Relaxed structures: AgRhO2

Films of AgRhO2 with (11-20) faces were cut to different thicknesses. Each has the bulk's composition, and bare surfaces. Indices refer to the conventional cell of the ordered crystal (R-3m). The in-plane lattice was held at the bulk's, and all atoms relaxed.

AgRhO2 (R-3m), relaxed in PBE (VASP):
{"group": "R-3m", "cell": {"a": 3.107, "c": 18.839}, "sites": [["Ag", "3a", 0, 0, 0], ["O", "6c", 0, 0, 0.1132], ["Rh", "3b", 0, 0, 0.5]]}

The (11-20) surface of AgRhO2 (R-3m), 4.7 Å film, relaxed in PBE (VASP):
12
Lattice="6.5309 0 0 -1.4784 5.1749 0 0 0 16.1072" pbc="T T F"
Rh 3.265 0 6.579
O 3.795 1.922 6.595
Ag -0.739 2.587 6.641
O 1.258 3.253 6.595
Ag 0 0 8.054
O 2.021 0.658 8.054
Rh 2.526 2.587 8.054
O 3.031 4.517 8.054
Rh 3.265 0 9.528
O 3.795 1.922 9.512
Ag -0.739 2.587 9.466
O 1.258 3.253 9.512

The (11-20) surface of AgRhO2 (R-3m), 6.2 Å film, relaxed in PBE (VASP):
16
Lattice="6.5309 0 0 -1.4784 5.1749 0 0 0 17.6609" pbc="T T F"
Rh 3.265 0 6.589
O 3.804 1.94 6.583
O 1.249 3.235 6.583
Ag -0.739 2.587 6.731
Ag 0 0 8.046
O 2.056 0.628 8.046
Rh 2.526 2.587 8.002
O 2.997 4.547 8.046
O 3.736 1.96 9.615
Ag -0.739 2.587 9.615
O 1.317 3.215 9.615
Rh 3.265 0 9.659
Ag 0 0 10.93
O 1.988 0.648 11.078
Rh 2.526 2.587 11.072
O 3.065 4.527 11.078

The (11-20) surface of AgRhO2 (R-3m), 7.8 Å film, relaxed in PBE (VASP):
20
Lattice="6.5309 0 0 -1.4784 5.1749 0 0 0 19.2145" pbc="T T F"
Rh 3.265 0 6.564
O 3.809 1.933 6.594
O 1.243 3.242 6.594
Ag -0.739 2.587 6.7
Rh 2.526 2.587 8.009
Ag 0 0 8.127
O 2.06 0.62 8.055
O 2.993 4.555 8.055
Rh 3.265 0 9.607
O 3.719 1.997 9.607
Ag -0.739 2.587 9.607
O 1.334 3.178 9.607
Ag 0 0 11.087
O 2.06 0.62 11.16
Rh 2.526 2.587 11.205
O 2.993 4.555 11.16
Ag -0.739 2.587 12.514
O 3.809 1.933 12.62
O 1.243 3.242 12.62
Rh 3.265 0 12.65

The (11-20) surface of AgRhO2 (R-3m), 9.3 Å film, relaxed in PBE (VASP):
24
Lattice="6.5309 0 0 -1.4784 5.1749 0 0 0 20.7681" pbc="T T F"
Rh 3.265 0 6.578
O 3.806 1.941 6.587
O 1.246 3.234 6.587
Ag -0.739 2.587 6.724
Rh 2.526 2.587 8.006
Ag 0 0 8.082
O 2.062 0.624 8.054
O 2.991 4.551 8.054
Rh 3.265 0 9.623
O 3.737 1.995 9.614
O 1.315 3.18 9.614
Ag -0.739 2.587 9.656
Ag 0 0 11.112
Rh 2.526 2.587 11.145
O 2.054 0.592 11.154
O 2.998 4.583 11.154
O 3.73 1.963 12.714
Ag -0.739 2.587 12.686
O 1.323 3.212 12.714
Rh 3.265 0 12.762
Ag 0 0 14.044
O 1.986 0.646 14.181
Rh 2.526 2.587 14.19
O 3.067 4.529 14.181
